Relaxed structures: LiPtIn2

One point defect at a time was put into LiPtIn2: Li vacancy; Pt vacancy; In vacancy. The perfect cell has 32 atoms. Its lattice was held, and the atoms relaxed.

LiPtIn2 (Fm-3m), relaxed in r2SCAN (VASP):
{"group": "Fm-3m", "cell": {"a": 6.544}, "sites": [["In", "8c", 0.25, 0.25, 0.25], ["Li", "4a", 0, 0, 0], ["Pt", "4b", 0, 0, 0.5]]}

A neutral Li vacancy in LiPtIn2 (Fm-3m), 32-atom cell, relaxed in r2SCAN (VASP):
{"group": "Fm-3m", "cell": {"a": 13.088}, "sites": [["In", "32f", 0.121, 0.121, 0.121], ["In", "32f", 0.1258, 0.1258, 0.3742], ["Li", "4b", 0, 0, 0.5], ["Li", "24d", 0, 0.25, 0.25], ["Pt", "8c", 0.25, 0.25, 0.25], ["Pt", "24e", 0, 0, 0.2531]]}

A neutral Li vacancy in LiPtIn2 (Fm-3m), 32-atom cell, relaxed in PBEsol (Quantum ESPRESSO):
{"group": "Fm-3m", "cell": {"a": 13.009}, "sites": [["In", "32f", 0.1211, 0.1211, 0.1211], ["In", "32f", 0.1259, 0.1259, 0.3741], ["Li", "4b", 0, 0, 0.5], ["Li", "24d", 0, 0.25, 0.25], ["Pt", "8c", 0.25, 0.25, 0.25], ["Pt", "24e", 0, 0, 0.2532]]}

A neutral Pt vacancy in LiPtIn2 (Fm-3m), 32-atom cell, relaxed in r2SCAN (VASP):
{"group": "Fm-3m", "cell": {"a": 13.088}, "sites": [["In", "32f", 0.1213, 0.1213, 0.3787], ["In", "32f", 0.1262, 0.1262, 0.1262], ["Li", "8c", 0.25, 0.25, 0.25], ["Li", "24e", 0, 0, 0.2437], ["Pt", "4a", 0, 0, 0], ["Pt", "24d", 0, 0.25, 0.25]]}

A neutral Pt vacancy in LiPtIn2 (Fm-3m), 32-atom cell, relaxed in PBEsol (Quantum ESPRESSO):
{"group": "Fm-3m", "cell": {"a": 13.009}, "sites": [["In", "32f", 0.1213, 0.1213, 0.3787], ["In", "32f", 0.1261, 0.1261, 0.1261], ["Li", "8c", 0.25, 0.25, 0.25], ["Li", "24e", 0, 0, 0.2443], ["Pt", "4a", 0, 0, 0], ["Pt", "24d", 0, 0.25, 0.25]]}

A neutral In vacancy in LiPtIn2 (Fm-3m), 32-atom cell, relaxed in r2SCAN (VASP):
{"group": "F-43m", "cell": {"a": 13.088}, "sites": [["In", "4a", 0, 0, 0], ["In", "4b", 0, 0, 0.5], ["In", "4c", 0.25, 0.25, 0.25], ["In", "24f", 0, 0, 0.2569], ["In", "24g", 0.0005, 0.25, 0.25], ["Li", "16e", 0.1235, 0.1235, 0.1235], ["Li", "16e", 0.172, 0.172, 0.672], ["Pt", "16e", 0.1234, 0.3766, 0.6234], ["Pt", "16e", 0.1274, 0.1274, 0.3726]]}

A neutral In vacancy in LiPtIn2 (Fm-3m), 32-atom cell, relaxed in PBEsol (Quantum ESPRESSO):
{"group": "F-43m", "cell": {"a": 13.009}, "sites": [["In", "4a", 0, 0, 0], ["In", "4b", 0, 0, 0.5], ["In", "4c", 0.25, 0.25, 0.25], ["In", "24f", 0, 0, 0.2568], ["In", "24g", 0.0007, 0.25, 0.25], ["Li", "16e", 0.1234, 0.1234, 0.1234], ["Li", "16e", 0.1705, 0.1705, 0.6705], ["Pt", "16e", 0.123, 0.123, 0.877], ["Pt", "16e", 0.1273, 0.1273, 0.3727]]}
